CoIr3C (P4/mmm)

This crystal was derived from Co4C (Pm-3m; itself made from Mn4N by substitution) by replacing 75% of the Co by Ir in an ordered pattern.

Method
We optimised the atoms and lattice with plane-wave PBE in VASP, keeping the symmetry. For comparison we relaxed it with the machine-learned potential PET-OMat-S and LDA (our DFT code).

Computing times, on virtual CPUs of a shared Intel Xeon (Granite Rapids) server
Method | k-points | One run
PBE (VASP) | 10×10×10 | not given
LDA (our DFT code) | 10×10×10 | 1.9 min on 1 CPU
PET-OMat-S | n/a | under 1 s on 1 CPU
One run is the wall time to compute the 5-atom cell from scratch, at fixed geometry with those k-points, plus any analysis of its bands, orbitals and charges, which differs between methods.

A machine-learned potential finds that this structure, once disturbed, distorts and gains at least 136 meV per atom. The density of states is a broadened average over interpolated bands, and can be 20% or more from the value at the Fermi level itself. The formation energy's elemental references include diamond-cubic C. Bulk CoIr3C was computed with parallel spins. At its relaxed geometry under PBE, the lower of two antiparallel starts ends about 60 meV per magnetic atom higher, and no other order was tried.

Structure
The crystal is tetragonal (P4/mmm). Its primitive cell in POSCAR format:
CoIr3C
1.0
3.9206 0 0
0 4.0262 0
0 0 4.0262
C Ir Co
1 3 1
Direct
0.5 0.5 0.5
0 0 0
0.5 0.5 0
0.5 0 0.5
0 0.5 0.5

Properties
Property | Method and value
Formation energy (eV/atom) | PBE gives 0.475, PET-OMat-S gives 0.480, LDA gives 0.512
Spin moment per atom (μB) | PBE gives 0.43, LDA gives 0.34
Volume per atom (Å³) | PBE gives 12.71, PET-OMat-S gives 12.63, LDA gives 11.99
Bulk modulus (GPa) | PET-OMat-S gives 277
Density of states within 0.4 eV of E_F (states/eV per atom) | PBE gives 1.16, LDA gives 1.13

It has no band gap in PBE, and the states at the Fermi level are mainly Ir d and Co d.

Stability
At 0 K, PET-OMat-S finds it unstable, with imaginary vibration at the zone centre (down to 126i cm⁻¹). In PBE it is unstable against its elements.